Relaxed structures: Mg3LaAl8

One point defect at a time was put into Mg3LaAl8: Al vacancy (site 1 of 4); Mg-on-Al antisite (site 1 of 4); Mg-on-Al antisite (site 2 of 4). The perfect cell has 36 atoms. Its lattice was held, and the atoms relaxed.

Mg3LaAl8 (P3), relaxed in r2SCAN (our DFT code):
{"group": "P3", "cell": {"a": 5.556, "c": 8.763}, "sites": [["Al", "1b", "1/3", "2/3", 0.4423], ["Al", "1b", "1/3", "2/3", 0.9345], ["Al", "3d", 0.1621, 0.8377, 0.6802], ["Al", "3d", 0.5039, 0.008, 0.1927], ["La", "1a", 0, 0, 0.9994], ["Mg", "1a", 0, 0, 0.3794], ["Mg", "1c", "2/3", "1/3", 0.499], ["Mg", "1c", "2/3", "1/3", 0.8563]]}

Mg3LaAl8 (P3), relaxed in PBEsol (VASP):
{"group": "P3", "cell": {"a": 5.556, "c": 8.725}, "sites": [["Al", "1b", "1/3", "2/3", 0.4421], ["Al", "1b", "1/3", "2/3", 0.9345], ["Al", "3d", 0.1618, 0.838, 0.6813], ["Al", "3d", 0.5041, 0.0084, 0.1911], ["La", "1a", 0, 0, 0.9992], ["Mg", "1a", 0, 0, 0.3786], ["Mg", "1c", "2/3", "1/3", 0.4992], ["Mg", "1c", "2/3", "1/3", 0.8591]]}

Mg3LaAl8 (P3), relaxed in r2SCAN+SOC (our DFT code):
{"group": "P3", "cell": {"a": 5.556, "c": 8.761}, "sites": [["Al", "1c", "2/3", "1/3", 0.4423], ["Al", "1c", "2/3", "1/3", 0.9345], ["Al", "3d", 0.0081, 0.5041, 0.1927], ["Al", "3d", 0.3244, 0.1621, 0.6803], ["La", "1a", 0, 0, 0.9994], ["Mg", "1a", 0, 0, 0.3794], ["Mg", "1b", "1/3", "2/3", 0.4991], ["Mg", "1b", "1/3", "2/3", 0.8564]]}

A neutral Al vacancy (site 1 of 4) in Mg3LaAl8 (P3), 36-atom cell, relaxed in r2SCAN (our DFT code):
{"group": "R3", "cell": {"a": 9.623, "c": 26.288}, "sites": [["Al", "3a", 0, 0, 0.0212], ["Al", "3a", 0, 0, 0.1855], ["Al", "3a", 0, 0, 0.3568], ["Al", "3a", 0, 0, 0.6877], ["Al", "3a", 0, 0, 0.8523], ["Al", "9b", 0.0001, 0.835, 0.5982], ["Al", "9b", 0.0034, 0.1754, 0.1065], ["Al", "9b", 0.1609, 0.6667, 0.6021], ["Al", "9b", 0.162, 0.492, 0.4398], ["Al", "9b", 0.1622, 0.6667, 0.936], ["Al", "9b", 0.165, 0.0004, 0.4451], ["La", "9b", 0.0015, 0.3345, 0.3333], ["Mg", "9b", 0.0036, 0.6699, 0.8331], ["Mg", "9b", 0.004, 0.6673, 0.0475], ["Mg", "9b", 0.0044, 0.3345, 0.8741]]}

A neutral Al vacancy (site 1 of 4) in Mg3LaAl8 (P3), 36-atom cell, relaxed in PBEsol (VASP):
{"group": "R3", "cell": {"a": 9.624, "c": 26.176}, "sites": [["Al", "3a", 0, 0, 0.1478], ["Al", "3a", 0, 0, 0.3121], ["Al", "3a", 0, 0, 0.4809], ["Al", "3a", 0, 0, 0.646], ["Al", "3a", 0, 0, 0.9764], ["Al", "9b", 0.0001, 0.8287, 0.0634], ["Al", "9b", 0.0001, 0.8274, 0.3972], ["Al", "9b", 0.0003, 0.1648, 0.8879], ["Al", "9b", 0.0038, 0.1751, 0.5606], ["Al", "9b", 0.1611, 0.4907, 0.8939], ["Al", "9b", 0.1652, 0.1651, 0.7352], ["La", "9b", 0.0009, 0.3325, 0.6665], ["Mg", "9b", 0.0004, 0.6641, 0.8337], ["Mg", "9b", 0.0005, 0.6699, 0.9535], ["Mg", "9b", 0.001, 0.3369, 0.7923]]}

A neutral Al vacancy (site 1 of 4) in Mg3LaAl8 (P3), 36-atom cell, relaxed in r2SCAN+SOC (our DFT code):
{"group": "R3", "cell": {"a": 9.623, "c": 26.283}, "sites": [["Al", "3a", 0, 0, 0.0211], ["Al", "3a", 0, 0, 0.1857], ["Al", "3a", 0, 0, 0.3545], ["Al", "3a", 0, 0, 0.5189], ["Al", "3a", 0, 0, 0.6901], ["Al", "9b", 0.0001, 0.835, 0.9316], ["Al", "9b", 0.0034, 0.1753, 0.4398], ["Al", "9b", 0.1609, 0.6667, 0.9355], ["Al", "9b", 0.162, 0.492, 0.7731], ["Al", "9b", 0.1622, 0.6667, 0.2693], ["Al", "9b", 0.165, 0.0004, 0.7784], ["La", "9b", 0.0015, 0.3346, 0.6667], ["Mg", "9b", 0.0035, 0.6698, 0.1665], ["Mg", "9b", 0.004, 0.6673, 0.3808], ["Mg", "9b", 0.0044, 0.3345, 0.2074]]}

A neutral Mg-on-Al antisite (site 1 of 4) in Mg3LaAl8 (P3), 36-atom cell, relaxed in r2SCAN (our DFT code):
{"group": "R3", "cell": {"a": 9.623, "c": 26.288}, "sites": [["Al", "3a", 0, 0, 0.021], ["Al", "3a", 0, 0, 0.1853], ["Al", "3a", 0, 0, 0.3544], ["Al", "3a", 0, 0, 0.6898], ["Al", "3a", 0, 0, 0.8523], ["Al", "9b", 0.0001, 0.8292, 0.9355], ["Al", "9b", 0.0002, 0.1709, 0.1059], ["Al", "9b", 0.0005, 0.1721, 0.7731], ["Al", "9b", 0.1611, 0.6668, 0.2725], ["Al", "9b", 0.1623, 0.4948, 0.1055], ["Al", "9b", 0.1629, 0.6669, 0.9354], ["La", "9b", 0.0013, 0.3334, 0.0001], ["Mg", "3a", 0, 0, 0.5212], ["Mg", "9b", 0.0004, 0.6669, 0.8335], ["Mg", "9b", 0.0007, 0.6671, 0.3807], ["Mg", "9b", 0.0026, 0.3341, 0.8733]]}

A neutral Mg-on-Al antisite (site 1 of 4) in Mg3LaAl8 (P3), 36-atom cell, relaxed in PBEsol (VASP):
{"group": "R3", "cell": {"a": 9.624, "c": 26.176}, "sites": [["Al", "3a", 0, 0, 0.148], ["Al", "3a", 0, 0, 0.3123], ["Al", "3a", 0, 0, 0.481], ["Al", "3a", 0, 0, 0.6435], ["Al", "3a", 0, 0, 0.9791], ["Al", "9b", 0, 0.8288, 0.3974], ["Al", "9b", 0.0001, 0.8291, 0.0642], ["Al", "9b", 0.0001, 0.8278, 0.7271], ["Al", "9b", 0.0011, 0.1721, 0.8949], ["Al", "9b", 0.1612, 0.4941, 0.2272], ["Al", "9b", 0.1623, 0.4954, 0.8944], ["La", "9b", 0.0001, 0.3347, 0.6664], ["Mg", "3a", 0, 0, 0.8121], ["Mg", "9b", 0.0001, 0.6667, 0.8333], ["Mg", "9b", 0.0002, 0.6664, 0.2867], ["Mg", "9b", 0.0008, 0.3356, 0.7931]]}

A neutral Mg-on-Al antisite (site 1 of 4) in Mg3LaAl8 (P3), 36-atom cell, relaxed in r2SCAN+SOC (our DFT code):
{"group": "R3", "cell": {"a": 9.623, "c": 26.283}, "sites": [["Al", "3a", 0, 0, 0.0231], ["Al", "3a", 0, 0, 0.1856], ["Al", "3a", 0, 0, 0.3544], ["Al", "3a", 0, 0, 0.5186], ["Al", "3a", 0, 0, 0.6877], ["Al", "9b", 0.0001, 0.8292, 0.2688], ["Al", "9b", 0.0002, 0.1709, 0.4392], ["Al", "9b", 0.0005, 0.1721, 0.1064], ["Al", "9b", 0.1611, 0.6668, 0.6059], ["Al", "9b", 0.1623, 0.4948, 0.4388], ["Al", "9b", 0.1629, 0.6669, 0.2687], ["La", "9b", 0.0014, 0.3334, 0.3335], ["Mg", "3a", 0, 0, 0.8546], ["Mg", "9b", 0.0004, 0.6669, 0.1668], ["Mg", "9b", 0.0007, 0.6671, 0.714], ["Mg", "9b", 0.0026, 0.3341, 0.2066]]}

A neutral Mg-on-Al antisite (site 2 of 4) in Mg3LaAl8 (P3), 36-atom cell, relaxed in r2SCAN (our DFT code):
{"group": "R3", "cell": {"a": 9.623, "c": 26.288}, "sites": [["Al", "3a", 0, 0, 0.0215], ["Al", "3a", 0, 0, 0.185], ["Al", "3a", 0, 0, 0.5198], ["Al", "3a", 0, 0, 0.6884], ["Al", "3a", 0, 0, 0.8527], ["Al", "9b", 0.0007, 0.8301, 0.6027], ["Al", "9b", 0.0029, 0.1718, 0.7734], ["Al", "9b", 0.1595, 0.4925, 0.1085], ["Al", "9b", 0.1612, 0.6667, 0.9337], ["Al", "9b", 0.1633, 0.6676, 0.6023], ["Al", "9b", 0.1637, 0.4946, 0.7728], ["La", "9b", 0.0023, 0.3334, 0.6667], ["Mg", "3a", 0, 0, 0.3553], ["Mg", "9b", 0.0001, 0.6663, 0.3814], ["Mg", "9b", 0.0007, 0.6668, 0.5006], ["Mg", "9b", 0.0014, 0.3336, 0.8737]]}

A neutral Mg-on-Al antisite (site 2 of 4) in Mg3LaAl8 (P3), 36-atom cell, relaxed in PBEsol (VASP):
{"group": "R3", "cell": {"a": 9.624, "c": 26.176}, "sites": [["Al", "3a", 0, 0, 0.1483], ["Al", "3a", 0, 0, 0.3119], ["Al", "3a", 0, 0, 0.4806], ["Al", "3a", 0, 0, 0.6449], ["Al", "3a", 0, 0, 0.8134], ["Al", "9b", 0.0004, 0.1744, 0.8918], ["Al", "9b", 0.0009, 0.8296, 0.3971], ["Al", "9b", 0.0024, 0.1723, 0.2276], ["Al", "9b", 0.1612, 0.6667, 0.7324], ["Al", "9b", 0.163, 0.6674, 0.3967], ["Al", "9b", 0.1639, 0.4945, 0.227], ["La", "9b", 0, 0.3359, 0.9998], ["Mg", "3a", 0, 0, 0.978], ["Mg", "9b", 0, 0.6668, 0.9529], ["Mg", "9b", 0, 0.6672, 0.4996], ["Mg", "9b", 0.0001, 0.3344, 0.7927]]}

A neutral Mg-on-Al antisite (site 2 of 4) in Mg3LaAl8 (P3), 36-atom cell, relaxed in r2SCAN+SOC (our DFT code):
{"group": "R3", "cell": {"a": 9.623, "c": 26.283}, "sites": [["Al", "3a", 0, 0, 0.0218], ["Al", "3a", 0, 0, 0.1861], ["Al", "3a", 0, 0, 0.3548], ["Al", "3a", 0, 0, 0.5184], ["Al", "3a", 0, 0, 0.8531], ["Al", "9b", 0.0008, 0.8301, 0.936], ["Al", "9b", 0.0029, 0.1718, 0.1067], ["Al", "9b", 0.1595, 0.4925, 0.4418], ["Al", "9b", 0.1612, 0.6667, 0.267], ["Al", "9b", 0.1633, 0.6676, 0.9357], ["Al", "9b", 0.1637, 0.4946, 0.1061], ["La", "9b", 0.0023, 0.3333, 0], ["Mg", "3a", 0, 0, 0.6887], ["Mg", "9b", 0.0001, 0.6663, 0.7147], ["Mg", "9b", 0.0007, 0.6668, 0.8339], ["Mg", "9b", 0.0014, 0.3336, 0.207]]}
